Relaxed structures: HfZr4Se10

In HfZr4Se10, one Se atom in 30 (site 3 of 5) was replaced by P or Cl. All runs used one cell of 45 atoms, in which the atoms and the lattice relaxed.

HfZr4Se10 (C2/m), relaxed in r2SCAN+D3(BJ):
{"group": "C2/m", "cell": {"a": 13.982, "b": 3.779, "c": 14.472, "beta": 92.65}, "sites": [["Hf", "2a", 0, 0, 0], ["Se", "4i", 0.0353, 0, 0.1826], ["Se", "4i", 0.0648, 0.5, 0.6162], ["Se", "4i", 0.1334, 0.5, 0.985], ["Se", "4i", 0.1652, 0, 0.4158], ["Se", "4i", 0.2346, 0, 0.7844], ["Zr", "4i", 0.0997, 0.5, 0.8005], ["Zr", "4i", 0.1998, 0, 0.6001]]}

HfZr4Se10 (C2/m), relaxed in rVV10:
{"group": "C2/m", "cell": {"a": 14.022, "b": 3.817, "c": 14.59, "beta": 93.05}, "sites": [["Hf", "2a", 0, 0, 0], ["Se", "4i", 0.037, 0, 0.1838], ["Se", "4i", 0.063, 0.5, 0.6152], ["Se", "4i", 0.1355, 0.5, 0.9858], ["Se", "4i", 0.1633, 0, 0.4149], ["Se", "4i", 0.2366, 0, 0.7853], ["Zr", "4i", 0.0998, 0.5, 0.8003], ["Zr", "4i", 0.1999, 0, 0.6001]]}

HfZr4Se10 (C2/m), relaxed in r2SCAN+rVV10:
{"group": "C2/m", "cell": {"a": 14.004, "b": 3.781, "c": 14.485, "beta": 92.59}, "sites": [["Hf", "2a", 0, 0, 0], ["Se", "4i", 0.0352, 0, 0.1826], ["Se", "4i", 0.0649, 0.5, 0.6163], ["Se", "4i", 0.1333, 0.5, 0.985], ["Se", "4i", 0.1653, 0, 0.4159], ["Se", "4i", 0.2345, 0, 0.7845], ["Zr", "4i", 0.0998, 0.5, 0.8006], ["Zr", "4i", 0.1998, 0, 0.6002]]}

P substituting for Se (site 3 of 5) in HfZr4Se10 (C2/m), 1 in 30, relaxed in r2SCAN+D3(BJ):
45
Lattice="-6.9082 5.6669 0.0978 6.9082 5.6669 -0.0978 0.5458 0 -14.4521" pbc="T T T"
Hf 0.554 3.778 -14.367
Hf 0.553 7.553 -14.44
Hf -6.355 5.67 -14.342
Se -1.32 1.875 -14.216
Se -1.32 5.681 -14.216
Se -1.321 9.445 -14.218
P 0.872 3.778 -11.857
Se 0.96 7.57 -11.821
Se -5.948 5.653 -11.723
Zr -0.871 1.955 -11.557
Zr -0.871 5.601 -11.557
Zr -0.961 9.445 -11.557
Se 4.077 5.676 -11.398
Se -2.832 3.778 -11.279
Se -2.832 7.547 -11.3
Se -0.543 1.886 -8.873
Se -0.543 5.67 -8.873
Se -0.549 9.445 -8.899
Zr 4.468 5.675 -8.767
Zr -2.44 7.548 -8.669
Zr -2.425 3.778 -8.635
Se 2.571 3.778 -8.486
Se 2.578 7.562 -8.476
Se -4.33 5.661 -8.378
Se 4.862 5.661 -6.082
Se -2.041 3.778 -5.968
Se -2.046 7.562 -5.984
Zr 2.974 3.778 -5.837
Zr 2.978 7.55 -5.816
Zr -3.93 5.673 -5.719
Se 1.082 1.886 -5.558
Se 1.082 5.67 -5.558
Se 1.085 9.445 -5.559
Se 3.37 3.778 -3.164
Se 3.375 7.553 -3.161
Se -3.534 5.67 -3.063
Zr 1.473 1.902 -2.89
Zr 1.473 5.654 -2.89
Zr 1.488 9.445 -2.901
Se 6.503 5.665 -2.729
Se -0.408 3.778 -2.615
Se -0.405 7.558 -2.631
Se 1.881 1.881 -0.239
Se 1.881 5.675 -0.239
Se 1.879 9.445 -0.245

P substituting for Se (site 3 of 5) in HfZr4Se10 (C2/m), 1 in 30, relaxed in rVV10:
45
Lattice="-6.9425 5.7253 0.1149 6.9425 5.7253 -0.1149 0.5824 0 -14.5821" pbc="T T T"
Hf 0.589 7.629 -14.568
Hf 0.593 3.817 -14.486
Hf -6.354 5.73 -14.453
Se -1.32 9.542 -14.351
Se -1.319 1.894 -14.348
Se -1.319 5.739 -14.348
P 0.92 3.817 -11.954
Se 1.012 7.648 -11.914
Se -5.931 5.711 -11.799
Zr -0.841 1.982 -11.656
Zr -0.841 5.652 -11.656
Zr -0.945 9.542 -11.656
Se 4.1 5.736 -11.52
Se -2.843 3.817 -11.382
Se -2.842 7.623 -11.405
Se -0.509 9.542 -8.967
Se -0.503 1.905 -8.938
Se -0.503 5.729 -8.938
Zr 4.51 5.734 -8.861
Zr -2.419 3.817 -8.707
Zr -2.433 7.625 -8.746
Se 2.582 3.817 -8.577
Se 2.589 7.639 -8.568
Se -4.353 5.72 -8.453
Se 4.924 5.719 -6.137
Se -2.014 3.817 -6.007
Se -2.019 7.64 -6.022
Zr 3.007 3.817 -5.899
Zr 3.008 7.627 -5.874
Zr -3.934 5.732 -5.759
Se 1.08 1.906 -5.623
Se 1.08 5.728 -5.623
Se 1.083 9.542 -5.623
Se 3.415 3.817 -3.188
Se 3.421 7.63 -3.188
Se -3.522 5.729 -3.073
Zr 1.485 1.924 -2.921
Zr 1.485 5.71 -2.921
Zr 1.503 9.542 -2.932
Se 6.52 5.724 -2.782
Se -0.422 7.635 -2.667
Se -0.428 3.817 -2.65
Se 1.915 1.9 -0.238
Se 1.915 5.733 -0.238
Se 1.912 9.542 -0.243

P substituting for Se (site 3 of 5) in HfZr4Se10 (C2/m), 1 in 30, relaxed in r2SCAN+rVV10:
45
Lattice="-6.9196 5.672 0.0942 6.9196 5.672 -0.0942 0.539 0 -14.4686" pbc="T T T"
Hf 0.547 7.56 -14.456
Hf 0.547 3.781 -14.384
Hf -6.373 5.675 -14.362
Se -1.328 1.877 -14.233
Se -1.328 5.686 -14.233
Se -1.329 9.453 -14.236
P 0.866 3.781 -11.871
Se 0.954 7.576 -11.835
Se -5.966 5.658 -11.741
Zr -0.88 1.956 -11.572
Zr -0.88 5.606 -11.572
Zr -0.969 9.453 -11.572
Se 4.078 5.681 -11.409
Se -2.843 3.781 -11.293
Se -2.842 7.554 -11.315
Se -0.55 1.888 -8.885
Se -0.55 5.675 -8.885
Se -0.557 9.453 -8.912
Zr 4.47 5.68 -8.775
Zr -2.45 7.555 -8.681
Zr -2.434 3.781 -8.646
Se 2.572 3.781 -8.493
Se 2.578 7.568 -8.483
Se -4.341 5.666 -8.389
Se 4.866 5.666 -6.088
Se -2.049 3.781 -5.978
Se -2.054 7.568 -5.993
Zr 2.976 3.781 -5.842
Zr 2.98 7.557 -5.821
Zr -3.94 5.678 -5.727
Se 1.082 1.888 -5.562
Se 1.082 5.675 -5.562
Se 1.085 9.453 -5.563
Se 3.373 3.781 -3.166
Se 3.378 7.559 -3.163
Se -3.541 5.675 -3.069
Zr 1.475 1.903 -2.891
Zr 1.475 5.659 -2.891
Zr 1.49 9.453 -2.902
Se 6.514 5.67 -2.727
Se -0.408 3.781 -2.617
Se -0.405 7.565 -2.633
Se 1.882 1.882 -0.239
Se 1.882 5.68 -0.239
Se 1.881 9.453 -0.244

Cl substituting for Se (site 3 of 5) in HfZr4Se10 (C2/m), 1 in 30, relaxed in r2SCAN+D3(BJ):
45
Lattice="-7.002 5.6481 0.0637 7.002 5.6481 -0.0637 0.4833 0 -14.4327" pbc="T T T"
Se -1.4 1.895 -14.194
Se -1.4 5.636 -14.194
Se -1.394 9.413 -14.186
Cl 0.74 3.765 -11.885
Se 0.879 7.495 -11.792
Se -6.123 5.684 -11.728
Zr -1.118 1.797 -11.525
Zr -1.118 5.734 -11.525
Zr -0.967 9.413 -11.522
Se -2.924 3.765 -11.301
Se 4.066 5.618 -11.346
Se -2.936 7.561 -11.283
Se -0.588 1.894 -8.925
Se -0.588 5.636 -8.925
Se -0.577 9.413 -8.871
Zr -2.508 3.765 -8.64
Zr 4.516 5.637 -8.644
Zr -2.486 7.542 -8.58
Se 2.613 3.765 -8.452
Se -4.4 5.659 -8.382
Se 2.602 7.52 -8.446
Se -2.087 3.765 -5.983
Se 4.923 5.654 -6.026
Se -2.079 7.524 -5.963
Zr 3.007 3.765 -5.773
Zr 3.009 7.543 -5.8
Zr -3.993 5.636 -5.736
Se 1.104 1.888 -5.543
Se 1.104 5.643 -5.543
Se 1.102 9.413 -5.545
Se 3.42 3.765 -3.133
Se -3.586 5.643 -3.063
Se 3.416 7.536 -3.126
Zr 1.536 1.858 -2.908
Zr 1.536 5.673 -2.908
Zr 1.501 9.413 -2.888
Se -0.402 3.765 -2.669
Se 6.606 5.652 -2.7
Se -0.396 7.527 -2.636
Se 1.857 1.909 -0.215
Se 1.857 5.622 -0.215
Se 1.869 9.413 -0.219
Hf -0.025 3.765 -0.132
Hf 6.993 5.65 -0.071
Hf -0.009 7.529 -0.008

Cl substituting for Se (site 3 of 5) in HfZr4Se10 (C2/m), 1 in 30, relaxed in rVV10:
45
Lattice="-7.026 5.7067 0.0866 7.026 5.7067 -0.0866 0.5311 0 -14.5517" pbc="T T T"
Se -1.383 1.915 -14.314
Se -1.383 5.693 -14.314
Se -1.38 9.511 -14.309
Cl 0.791 3.804 -11.97
Se 0.942 7.574 -11.873
Se -6.084 5.742 -11.786
Zr -1.09 1.811 -11.611
Zr -1.09 5.798 -11.611
Zr -0.935 9.511 -11.61
Se 4.089 5.675 -11.466
Se -2.925 3.804 -11.394
Se -2.937 7.64 -11.379
Se -0.54 1.914 -8.981
Se -0.54 5.695 -8.981
Se -0.53 9.511 -8.927
Zr -2.489 3.804 -8.707
Zr 4.554 5.693 -8.724
Zr -2.472 7.622 -8.637
Se 2.621 3.804 -8.544
Se 2.61 7.597 -8.535
Se -4.416 5.718 -8.448
Se 4.985 5.714 -6.08
Se -2.05 3.804 -6.012
Se -2.041 7.601 -5.993
Zr 3.039 7.624 -5.861
Zr 3.033 3.804 -5.826
Zr -3.988 5.692 -5.774
Se 1.101 1.908 -5.603
Se 1.101 5.701 -5.603
Se 1.1 9.511 -5.607
Se 3.473 3.804 -3.161
Se 3.466 7.614 -3.15
Se -3.56 5.701 -3.063
Zr 1.558 1.872 -2.939
Zr 1.558 5.737 -2.939
Zr 1.52 9.511 -2.917
Se 6.617 5.71 -2.76
Se -0.413 3.804 -2.706
Se -0.409 7.605 -2.673
Se 1.894 1.928 -0.211
Se 1.894 5.681 -0.211
Se 1.904 9.511 -0.215
Hf -0.021 3.804 -0.142
Hf 7.017 5.709 -0.095
Hf -0.009 7.607 -0.008

Cl substituting for Se (site 3 of 5) in HfZr4Se10 (C2/m), 1 in 30, relaxed in r2SCAN+rVV10:
45
Lattice="-7.0122 5.6523 0.0604 7.0122 5.6523 -0.0604 0.477 0 -14.4465" pbc="T T T"
Se -1.409 1.896 -14.21
Se -1.409 5.64 -14.21
Se -1.403 9.421 -14.201
Cl 0.733 3.768 -11.899
Se 0.872 7.501 -11.804
Se -6.14 5.688 -11.744
Zr -1.127 1.799 -11.539
Zr -1.127 5.738 -11.539
Zr -0.975 9.421 -11.535
Se 4.066 5.622 -11.355
Se -2.935 3.768 -11.313
Se -2.946 7.567 -11.295
Se -0.595 1.896 -8.936
Se -0.595 5.64 -8.936
Se -0.583 9.421 -8.882
Zr -2.517 3.768 -8.651
Zr 4.519 5.642 -8.651
Zr -2.494 7.547 -8.59
Se 2.614 3.768 -8.458
Se 2.603 7.525 -8.451
Se -4.41 5.664 -8.391
Se -2.093 3.768 -5.991
Se 4.928 5.659 -6.031
Se -2.084 7.53 -5.97
Zr 3.01 3.768 -5.776
Zr 3.011 7.548 -5.804
Zr -4.001 5.641 -5.743
Se 1.105 1.889 -5.546
Se 1.105 5.647 -5.546
Se 1.103 9.421 -5.548
Se 3.424 3.768 -3.134
Se -3.593 5.648 -3.067
Se 3.419 7.541 -3.127
Zr 1.537 1.86 -2.909
Zr 1.537 5.677 -2.909
Zr 1.503 9.421 -2.889
Se -0.402 3.768 -2.671
Se 6.616 5.656 -2.698
Se -0.396 7.533 -2.638
Se 1.858 1.91 -0.213
Se 1.858 5.626 -0.213
Se 1.87 9.421 -0.217
Hf -0.025 3.768 -0.132
Hf 7.003 5.654 -0.068
Hf -0.01 7.535 -0.008
